Relaxed structures: CrMoN2

In CrMoN2, every Cr atom was replaced by Al, Ti, V or Ru. Each began in the structure of CrMoN2, and the atoms and the lattice relaxed within its symmetry.

RuMoN2 (P-3m1), unstable to distortion according to a learned potential, relaxed in PBEsol (VASP):
{"group": "P-3m1", "cell": {"a": 2.859, "c": 5.468}, "sites": [["Mo", "1a", 0, 0, 0], ["N", "2d", "1/3", "2/3", 0.75], ["Ru", "1b", 0, 0, 0.5]]}

AlMoN2 (P-3m1), held on the lattice of CrMoN2, relaxed in PBEsol (VASP):
{"group": "P-3m1", "cell": {"a": 2.766, "c": 5.354}, "sites": [["Al", "1b", 0, 0, 0.5], ["Mo", "1a", 0, 0, 0], ["N", "2d", "1/3", "2/3", 0.7222]]}
